Relaxed structures: Ga4TeSeS2

In Ga4TeSeS2, every Ga atom was replaced by Al or In. Each began in the structure of Ga4TeSeS2, and the atoms and the lattice relaxed within its symmetry.

Ga4TeSeS2 (P3m1), relaxed in PBE+D3(BJ) (VASP):
{"group": "P3m1", "cell": {"a": 3.765, "c": 15.836}, "sites": [["Ga", "1a", 0, 0, 0.1686], ["Ga", "1a", 0, 0, 0.3236], ["Ga", "1c", "2/3", "1/3", 0.6808], ["Ga", "1c", "2/3", "1/3", 0.8343], ["S", "1c", "2/3", "1/3", 0.1054], ["S", "1c", "2/3", "1/3", 0.3873], ["Se", "1a", 0, 0, 0.9091], ["Te", "1a", 0, 0, 0.5908]]}

Al4TeSeS2 (P3m1), relaxed in PBE+D3(BJ) (VASP) (doubtful):
{"group": "P3m1", "cell": {"a": 3.723, "c": 16.201}, "sites": [["Al", "1a", 0, 0, 0.1669], ["Al", "1a", 0, 0, 0.3252], ["Al", "1c", "2/3", "1/3", 0.6793], ["Al", "1c", "2/3", "1/3", 0.837], ["S", "1c", "2/3", "1/3", 0.1064], ["S", "1c", "2/3", "1/3", 0.3859], ["Se", "1a", 0, 0, 0.9096], ["Te", "1a", 0, 0, 0.5896]]}

In4TeSeS2 (P3m1), relaxed in PBE+D3(BJ) (VASP) (doubtful):
{"group": "P3m1", "cell": {"a": 4.032, "c": 16.642}, "sites": [["In", "1a", 0, 0, 0.1613], ["In", "1a", 0, 0, 0.33], ["In", "1c", "2/3", "1/3", 0.6746], ["In", "1c", "2/3", "1/3", 0.8417], ["S", "1c", "2/3", "1/3", 0.096], ["S", "1c", "2/3", "1/3", 0.3962], ["Se", "1a", 0, 0, 0.919], ["Te", "1a", 0, 0, 0.5813]]}

Al4TeSeS2 (P3m1), held on the lattice of Ga4TeSeS2, relaxed in PBE+D3(BJ) (VASP) (doubtful):
{"group": "P3m1", "cell": {"a": 3.763, "c": 15.849}, "sites": [["Al", "1a", 0, 0, 0.1651], ["Al", "1a", 0, 0, 0.3264], ["Al", "1c", "2/3", "1/3", 0.6782], ["Al", "1c", "2/3", "1/3", 0.8389], ["S", "1c", "2/3", "1/3", 0.1051], ["S", "1c", "2/3", "1/3", 0.3867], ["Se", "1a", 0, 0, 0.9115], ["Te", "1a", 0, 0, 0.5881]]}
